Relaxed structures: Al2BN2Sb

In Al2BN2Sb, every Al atom was replaced by Ga or In. Each began in the structure of Al2BN2Sb, and the atoms and the lattice relaxed within its symmetry.

Al2BN2Sb (P3m1), unstable to distortion according to a learned potential, relaxed in r2SCAN+rVV10 (VASP):
{"group": "P3m1", "cell": {"a": 3.134, "c": 18.776}, "sites": [["Al", "1a", 0, 0, 0.1368], ["Al", "1c", "2/3", "1/3", 0.0051], ["Al", "1c", "2/3", "1/3", 0.2683], ["Al", "1c", "2/3", "1/3", 0.7698], ["B", "1a", 0, 0, 0.4748], ["B", "1a", 0, 0, 0.8994], ["N", "1a", 0, 0, 0.2387], ["N", "1a", 0, 0, 0.9798], ["N", "1c", "2/3", "1/3", 0.1073], ["N", "1c", "2/3", "1/3", 0.8742], ["Sb", "1a", 0, 0, 0.593], ["Sb", "1c", "2/3", "1/3", 0.4127]]}

Al2BN2Sb (P3m1), unstable to distortion according to a learned potential, relaxed in rev-vdW-DF2 (VASP):
{"group": "P3m1", "cell": {"a": 3.149, "c": 18.728}, "sites": [["Al", "1a", 0, 0, 0.137], ["Al", "1c", "2/3", "1/3", 0.0038], ["Al", "1c", "2/3", "1/3", 0.2699], ["Al", "1c", "2/3", "1/3", 0.766], ["B", "1a", 0, 0, 0.4782], ["B", "1a", 0, 0, 0.8967], ["N", "1a", 0, 0, 0.2397], ["N", "1a", 0, 0, 0.9776], ["N", "1c", "2/3", "1/3", 0.1068], ["N", "1c", "2/3", "1/3", 0.8714], ["Sb", "1a", 0, 0, 0.5975], ["Sb", "1c", "2/3", "1/3", 0.4153]]}

Ga2BN2Sb (P3m1), unstable to distortion according to a learned potential, relaxed in r2SCAN+rVV10 (VASP):
{"group": "P3m1", "cell": {"a": 3.18, "c": 19.188}, "sites": [["B", "1a", 0, 0, 0.474], ["B", "1a", 0, 0, 0.8954], ["Ga", "1a", 0, 0, 0.141], ["Ga", "1c", "2/3", "1/3", 0.0057], ["Ga", "1c", "2/3", "1/3", 0.2772], ["Ga", "1c", "2/3", "1/3", 0.7647], ["N", "1a", 0, 0, 0.2432], ["N", "1a", 0, 0, 0.9744], ["N", "1c", "2/3", "1/3", 0.1081], ["N", "1c", "2/3", "1/3", 0.87], ["Sb", "1a", 0, 0, 0.59], ["Sb", "1c", "2/3", "1/3", 0.4164]]}

Ga2BN2Sb (P3m1), unstable to distortion according to a learned potential, relaxed in rev-vdW-DF2 (VASP):
{"group": "P3m1", "cell": {"a": 3.194, "c": 19.246}, "sites": [["B", "1a", 0, 0, 0.4766], ["B", "1a", 0, 0, 0.8939], ["Ga", "1a", 0, 0, 0.1408], ["Ga", "1c", "2/3", "1/3", 0.0048], ["Ga", "1c", "2/3", "1/3", 0.2776], ["Ga", "1c", "2/3", "1/3", 0.7624], ["N", "1a", 0, 0, 0.2435], ["N", "1a", 0, 0, 0.9731], ["N", "1c", "2/3", "1/3", 0.1076], ["N", "1c", "2/3", "1/3", 0.8687], ["Sb", "1a", 0, 0, 0.5931], ["Sb", "1c", "2/3", "1/3", 0.4177]]}

In2BN2Sb (P3m1), unstable to distortion according to a learned potential, relaxed in rev-vdW-DF2 (VASP):
{"group": "P3m1", "cell": {"a": 3.429, "c": 20.441}, "sites": [["B", "1a", 0, 0, 0.4771], ["B", "1a", 0, 0, 0.8905], ["In", "1a", 0, 0, 0.1443], ["In", "1c", "2/3", "1/3", 0.2906], ["In", "1c", "2/3", "1/3", 0.7576], ["In", "1c", "2/3", "1/3", 0.9991], ["N", "1a", 0, 0, 0.2496], ["N", "1a", 0, 0, 0.9621], ["N", "1c", "2/3", "1/3", 0.1044], ["N", "1c", "2/3", "1/3", 0.8661], ["Sb", "1a", 0, 0, 0.5875], ["Sb", "1c", "2/3", "1/3", 0.431]]}

Ga2BN2Sb (P3m1), held on the lattice of Al2BN2Sb, relaxed in r2SCAN+rVV10 (VASP):
{"group": "P3m1", "cell": {"a": 3.134, "c": 18.782}, "sites": [["B", "1a", 0, 0, 0.4805], ["B", "1a", 0, 0, 0.8903], ["Ga", "1a", 0, 0, 0.1411], ["Ga", "1c", "2/3", "1/3", 0.0035], ["Ga", "1c", "2/3", "1/3", 0.2797], ["Ga", "1c", "2/3", "1/3", 0.7582], ["N", "1a", 0, 0, 0.2448], ["N", "1a", 0, 0, 0.971], ["N", "1c", "2/3", "1/3", 0.1072], ["N", "1c", "2/3", "1/3", 0.865], ["Sb", "1a", 0, 0, 0.5985], ["Sb", "1c", "2/3", "1/3", 0.4201]]}

Ga2BN2Sb (P3m1), held on the lattice of Al2BN2Sb, relaxed in rev-vdW-DF2 (VASP):
{"group": "P3m1", "cell": {"a": 3.149, "c": 18.72}, "sites": [["B", "1a", 0, 0, 0.4829], ["B", "1a", 0, 0, 0.8886], ["Ga", "1a", 0, 0, 0.141], ["Ga", "1c", "2/3", "1/3", 0.0025], ["Ga", "1c", "2/3", "1/3", 0.2804], ["Ga", "1c", "2/3", "1/3", 0.7556], ["N", "1a", 0, 0, 0.2454], ["N", "1a", 0, 0, 0.9697], ["N", "1c", "2/3", "1/3", 0.107], ["N", "1c", "2/3", "1/3", 0.8635], ["Sb", "1a", 0, 0, 0.6018], ["Sb", "1c", "2/3", "1/3", 0.4215]]}
